Relaxed structures: Cu4Zn5

In Cu4Zn5, every Cu atom was replaced by Li, Ni, Pd or Au. Each began in the structure of Cu4Zn5, and the atoms and the lattice relaxed within its symmetry.

Li4Zn5 (I4/mmm), relaxed in PBEsol (VASP):
{"group": "I4/mmm", "cell": {"a": 7.88, "c": 4.07}, "sites": [["Li", "8h", 0.1651, 0.1651, 0.5], ["Zn", "2a", 0, 0, 0], ["Zn", "8i", 0, 0.3366, 0]]}

Ni4Zn5 (I4/mmm), relaxed in PBEsol (VASP):
{"group": "I4/mmm", "cell": {"a": 7.695, "c": 3.598}, "sites": [["Ni", "8h", 0.1665, 0.1665, 0.5], ["Zn", "2a", 0, 0, 0], ["Zn", "8i", 0, 0.323, 0]]}

Pd4Zn5 (I4/mmm), relaxed in PBEsol (VASP):
{"group": "I4/mmm", "cell": {"a": 8.215, "c": 3.741}, "sites": [["Pd", "8h", 0.1658, 0.1658, 0.5], ["Zn", "2a", 0, 0, 0], ["Zn", "8i", 0, 0.3267, 0]]}

Au4Zn5 (I4/mmm), unstable to distortion according to a learned potential, relaxed in PBEsol (VASP):
{"group": "I4/mmm", "cell": {"a": 8.727, "c": 3.612}, "sites": [["Au", "8h", 0.1635, 0.1635, 0.5], ["Zn", "2a", 0, 0, 0], ["Zn", "8i", 0, 0.3384, 0]]}

Au4Zn5 (I4/mmm), held on the lattice of Cu4Zn5, relaxed in r2SCAN (VASP):
{"group": "I4/mmm", "cell": {"a": 8.149, "c": 3.44}, "sites": [["Au", "8h", 0.164, 0.164, 0.5], ["Zn", "2a", 0, 0, 0], ["Zn", "8i", 0, 0.343, 0]]}

Au4Zn5 (I4/mmm), held on the lattice of Cu4Zn5, relaxed in PBEsol (VASP):
{"group": "I4/mmm", "cell": {"a": 8.082, "c": 3.456}, "sites": [["Au", "8h", 0.1643, 0.1643, 0.5], ["Zn", "2a", 0, 0, 0], ["Zn", "8i", 0, 0.3428, 0]]}
